Hexagonal NiZn2Ga from first principles

NiZn2Ga was built from PtZn2Al (P63/mmc) by replacing Pt by Ni, then replacing Al by Ga.

VASP relaxed the cell in r2SCAN, with PBE PAW potentials (Ni, Zn, Ga_d), a 450 eV cutoff, Gaussian smearing of 0.1 eV. A copy was also relaxed with the machine-learned potential PET-OMat-S.

Computing times, on virtual CPUs of a shared Intel Xeon server
Method | k-points | One run
r2SCAN (VASP) | 10×10×5 | not given
revTPSS (VASP) | 10×10×5 | not given
OFR2 (VASP) | 10×10×5 | not given
HSE06 (VASP) | 8×8×4 | not given
PET-OMat-S | n/a | under 1 s on 1 CPU
PBEsol+DMFT (w2dynamics) | 12×12×6 | 9 min on 8 CPUs
One run is the wall time to compute the 8-atom cell from scratch, at fixed geometry with those k-points, plus any analysis of its bands, orbitals and charges, which differs between methods. HSE06 (VASP) takes its exact exchange from every second k-point along each axis. DMFT's k-points and times are for primitive cells, which can have fewer atoms, and one run covers its bands and all the iterations of its loop.

The properties listed below are for a state with no moment on Ni. The density of states is a broadened average over interpolated bands, and can be 20% or more from the value at the Fermi level itself.

data_NiZn2Ga
_symmetry_space_group_name_H-M 'P63/mmc'
_symmetry_Int_Tables_number 194
_cell_length_a 4.059
_cell_length_b 4.059
_cell_length_c 7.689
_cell_angle_alpha 90
_cell_angle_beta 90
_cell_angle_gamma 120
loop_
_atom_site_label
_atom_site_fract_x
_atom_site_fract_y
_atom_site_fract_z
Ga1 0 0 0.25
Zn1 0.6667 0.3333 0.0756
Ni1 0.3333 0.6667 0.25

At 0 K, PET-OMat-S finds no imaginary vibration in a supercell of 32 atoms.

Formation energy (eV/atom): r2SCAN gives −0.234, PET-OMat-S gives −0.221
Volume per atom (Å³): r2SCAN gives 13.71, PET-OMat-S gives 14.27
Bulk modulus (GPa): PET-OMat-S gives 104
Density of states at E_F (states/eV per atom): r2SCAN gives 0.24

It has no band gap in r2SCAN. It has none in HSE06 either. Dynamical mean-field theory (PBEsol+DMFT in w2dynamics; U = 8.5 eV and J = 0.93 eV on Ni d) describes the paramagnet at 600 K. Such results depend on U and J. The paramagnet is a Fermi liquid. It has a mass enhancement of 1.1 and no large unscreened d moment.